Relaxed structures: BaMnPbBi

In BaMnPbBi, every Bi atom was replaced by As or Sb. Each began in the structure of BaMnPbBi, and the atoms and the lattice relaxed within its symmetry.

BaMnPbSb (Imm2), held on the lattice of BaMnPbBi, spin-polarized, relaxed in PBE:
{"group": "Imm2", "cell": {"a": 4.546, "b": 4.64, "c": 25.098}, "sites": [["Ba", "2a", 0, 0, 0.1234], ["Ba", "2a", 0, 0, 0.8768], ["Mn", "2b", 0, 0.5, 0.2517], ["Mn", "2b", 0, 0.5, 0.7499], ["Pb", "2a", 0, 0, 0.6854], ["Pb", "2b", 0, 0.5, 0.011], ["Sb", "2a", 0, 0, 0.3123], ["Sb", "2b", 0, 0.5, 0.4896]]}
